Relaxed structures: CrO2Cl2

Hydrostatic pressure was applied to CrO2Cl2. The atoms and the lattice relaxed at each pressure.

CrO2Cl2 (P21), relaxed in HSE06+D3 (VASP):
{"group": "P2_1", "cell": {"a": 6.528, "b": 5.054, "c": 7.292, "beta": 106.35}, "sites": [["Cl", "2a", 0.2811, 0.6171, 0.558], ["Cl", "2a", 0.3557, 0.628, 0.1067], ["Cr", "2a", 0.1604, 0.4994, 0.2724], ["O", "2a", 0.0678, 0.113, 0.8097], ["O", "2a", 0.1489, 0.1929, 0.2648]]}

CrO2Cl2 (P21), relaxed in rev-vdW-DF2 (VASP):
{"group": "P2_1", "cell": {"a": 6.353, "b": 4.9, "c": 7.038, "beta": 106.55}, "sites": [["Cl", "2a", 0.2915, 0.6258, 0.5721], ["Cl", "2a", 0.356, 0.6308, 0.0982], ["Cr", "2a", 0.1582, 0.4994, 0.2754], ["O", "2a", 0.082, 0.1179, 0.8086], ["O", "2a", 0.1476, 0.1765, 0.2699]]}

CrO2Cl2 (P21), relaxed in r2SCAN+D3(BJ) (VASP):
{"group": "P2_1", "cell": {"a": 6.31, "b": 4.843, "c": 7.026, "beta": 106.68}, "sites": [["Cl", "2a", 0.289, 0.6265, 0.57], ["Cl", "2a", 0.3566, 0.6314, 0.0968], ["Cr", "2a", 0.1575, 0.5, 0.2729], ["O", "2a", 0.0849, 0.1194, 0.8127], ["O", "2a", 0.1463, 0.173, 0.2669]]}

CrO2Cl2 (P21), at 0.5 GPa, relaxed in HSE06+D3 (VASP):
{"group": "P2_1", "cell": {"a": 6.403, "b": 4.944, "c": 7.114, "beta": 106.31}, "sites": [["Cl", "2a", 0.2854, 0.621, 0.566], ["Cl", "2a", 0.3594, 0.6291, 0.1034], ["Cr", "2a", 0.1613, 0.4994, 0.2742], ["O", "2a", 0.0715, 0.1148, 0.8095], ["O", "2a", 0.15, 0.186, 0.2676]]}

CrO2Cl2 (P21), at 0.5 GPa, relaxed in rev-vdW-DF2 (VASP):
{"group": "P2_1", "cell": {"a": 6.251, "b": 4.817, "c": 6.949, "beta": 106.62}, "sites": [["Cl", "2a", 0.2949, 0.6274, 0.576], ["Cl", "2a", 0.3561, 0.6328, 0.0954], ["Cr", "2a", 0.1568, 0.4995, 0.2759], ["O", "2a", 0.0878, 0.1196, 0.8078], ["O", "2a", 0.1463, 0.171, 0.2702]]}

CrO2Cl2 (P21), at 0.5 GPa, relaxed in r2SCAN+D3(BJ) (VASP):
{"group": "P2_1", "cell": {"a": 6.224, "b": 4.774, "c": 6.944, "beta": 106.75}, "sites": [["Cl", "2a", 0.292, 0.628, 0.574], ["Cl", "2a", 0.3575, 0.6327, 0.0949], ["Cr", "2a", 0.1568, 0.5001, 0.2737], ["O", "2a", 0.0892, 0.1209, 0.8122], ["O", "2a", 0.1457, 0.1685, 0.2676]]}

CrO2Cl2 (P21), at 1 GPa, relaxed in HSE06+D3 (VASP):
{"group": "P2_1", "cell": {"a": 6.316, "b": 4.863, "c": 6.998, "beta": 106.29}, "sites": [["Cl", "2a", 0.2893, 0.6233, 0.5715], ["Cl", "2a", 0.36, 0.6302, 0.1004], ["Cr", "2a", 0.161, 0.4994, 0.2757], ["O", "2a", 0.0751, 0.1166, 0.8078], ["O", "2a", 0.1495, 0.1808, 0.2695]]}

CrO2Cl2 (P21), at 1 GPa, relaxed in rev-vdW-DF2 (VASP):
{"group": "P2_1", "cell": {"a": 6.182, "b": 4.75, "c": 6.886, "beta": 106.72}, "sites": [["Cl", "2a", 0.2965, 0.6292, 0.5788], ["Cl", "2a", 0.3572, 0.634, 0.0941], ["Cr", "2a", 0.1562, 0.4996, 0.2761], ["O", "2a", 0.0915, 0.1209, 0.8084], ["O", "2a", 0.1459, 0.1666, 0.2706]]}

CrO2Cl2 (P21), at 1 GPa, relaxed in r2SCAN+D3(BJ) (VASP):
{"group": "P2_1", "cell": {"a": 6.159, "b": 4.719, "c": 6.884, "beta": 106.81}, "sites": [["Cl", "2a", 0.294, 0.6294, 0.5768], ["Cl", "2a", 0.3579, 0.6339, 0.0934], ["Cr", "2a", 0.1561, 0.5003, 0.2742], ["O", "2a", 0.0929, 0.1219, 0.8119], ["O", "2a", 0.1452, 0.1648, 0.2681]]}

CrO2Cl2 (P21), at 1.5 GPa, relaxed in HSE06+D3 (VASP):
{"group": "P2_1", "cell": {"a": 6.243, "b": 4.801, "c": 6.922, "beta": 106.34}, "sites": [["Cl", "2a", 0.2914, 0.6249, 0.5749], ["Cl", "2a", 0.3615, 0.6314, 0.0989], ["Cr", "2a", 0.1608, 0.4995, 0.2762], ["O", "2a", 0.0784, 0.1177, 0.808], ["O", "2a", 0.1494, 0.1768, 0.2702]]}

CrO2Cl2 (P21), at 1.5 GPa, relaxed in rev-vdW-DF2 (VASP):
{"group": "P2_1", "cell": {"a": 6.126, "b": 4.698, "c": 6.836, "beta": 106.81}, "sites": [["Cl", "2a", 0.2981, 0.6305, 0.581], ["Cl", "2a", 0.3578, 0.6349, 0.0929], ["Cr", "2a", 0.1555, 0.4999, 0.2763], ["O", "2a", 0.0949, 0.122, 0.8087], ["O", "2a", 0.1453, 0.1631, 0.2709]]}

CrO2Cl2 (P21), at 1.5 GPa, relaxed in r2SCAN+D3(BJ) (VASP):
{"group": "P2_1", "cell": {"a": 6.105, "b": 4.675, "c": 6.837, "beta": 106.87}, "sites": [["Cl", "2a", 0.2956, 0.6303, 0.5791], ["Cl", "2a", 0.3584, 0.6349, 0.0924], ["Cr", "2a", 0.1554, 0.5005, 0.2746], ["O", "2a", 0.0961, 0.1227, 0.8118], ["O", "2a", 0.1448, 0.1618, 0.2685]]}
